Relaxed structures: GeC

One point defect at a time was put into GeC: H interstitial; He interstitial. The perfect cell has 36 atoms. Its lattice was held, and the atoms relaxed.

A neutral H interstitial in GeC (P63/mmc), 36-atom cell, relaxed in r2SCAN+rVV10 (VASP):
{"group": "R3m", "cell": {"a": 9.643, "c": 21.587}, "sites": [["C", "3a", 0, 0, 0.3072], ["C", "3a", 0, 0, 0.6496], ["C", "3a", 0, 0, 0.9701], ["C", "9b", 0.2216, 0.1108, 0.8068], ["C", "9b", 0.2221, 0.111, 0.1424], ["C", "9b", 0.2221, 0.1111, 0.4765], ["C", "18c", 0.0005, 0.3335, 0.9715], ["Ge", "9b", 0.1056, 0.5528, 0.2991], ["Ge", "9b", 0.1106, 0.5553, 0.1447], ["Ge", "9b", 0.1107, 0.5554, 0.4765], ["Ge", "9b", 0.1108, 0.2217, 0.3041], ["Ge", "9b", 0.1109, 0.2219, 0.9692], ["Ge", "9b", 0.1111, 0.2221, 0.1437], ["H", "3a", 0, 0, 0.701]]}

A neutral H interstitial in GeC (P63/mmc), 36-atom cell, relaxed in rev-vdW-DF2 (VASP):
{"group": "R3m", "cell": {"a": 9.698, "c": 21.539}, "sites": [["C", "3a", 0, 0, 0.3037], ["C", "3a", 0, 0, 0.6406], ["C", "3a", 0, 0, 0.9828], ["C", "9b", 0.2216, 0.1108, 0.1404], ["C", "9b", 0.2221, 0.111, 0.476], ["C", "9b", 0.2221, 0.1111, 0.8094], ["C", "18c", 0.0004, 0.3334, 0.305], ["Ge", "9b", 0.1058, 0.5529, 0.6314], ["Ge", "9b", 0.1107, 0.5553, 0.4781], ["Ge", "9b", 0.1108, 0.5554, 0.8105], ["Ge", "9b", 0.1109, 0.2217, 0.637], ["Ge", "9b", 0.111, 0.2219, 0.3022], ["Ge", "9b", 0.1111, 0.2222, 0.4774], ["H", "3a", 0, 0, 0.0346]]}

A neutral He interstitial in GeC (P63/mmc), 36-atom cell, relaxed in r2SCAN+rVV10 (VASP):
{"group": "R3m", "cell": {"a": 9.643, "c": 21.587}, "sites": [["C", "3a", 0, 0, 0.3063], ["C", "3a", 0, 0, 0.621], ["C", "3a", 0, 0, 0.9745], ["C", "9b", 0.2219, 0.4439, 0.4798], ["C", "9b", 0.222, 0.111, 0.1419], ["C", "9b", 0.222, 0.4441, 0.1381], ["C", "18c", 0, 0.3329, 0.6372], ["Ge", "9b", 0.11, 0.555, 0.4804], ["Ge", "9b", 0.1109, 0.5555, 0.6398], ["Ge", "9b", 0.111, 0.2219, 0.6307], ["Ge", "9b", 0.1111, 0.2221, 0.304], ["Ge", "9b", 0.1111, 0.2221, 0.4737], ["Ge", "9b", 0.1111, 0.5555, 0.8078], ["He", "3a", 0, 0, 0.7312]]}

A neutral He interstitial in GeC (P63/mmc), 36-atom cell, relaxed in rev-vdW-DF2 (VASP):
{"group": "R3m", "cell": {"a": 9.698, "c": 21.539}, "sites": [["C", "3a", 0, 0, 0.3072], ["C", "3a", 0, 0, 0.6396], ["C", "3a", 0, 0, 0.9543], ["C", "9b", 0.222, 0.4439, 0.8133], ["C", "9b", 0.222, 0.111, 0.4752], ["C", "9b", 0.222, 0.4441, 0.4717], ["C", "18c", 0.0004, 0.3338, 0.6371], ["Ge", "9b", 0.11, 0.555, 0.8146], ["Ge", "9b", 0.1108, 0.5554, 0.9728], ["Ge", "9b", 0.111, 0.2221, 0.9634], ["Ge", "9b", 0.1111, 0.5555, 0.1414], ["Ge", "9b", 0.1111, 0.2221, 0.637], ["Ge", "9b", 0.1111, 0.2221, 0.8073], ["He", "3a", 0, 0, 0.0645]]}
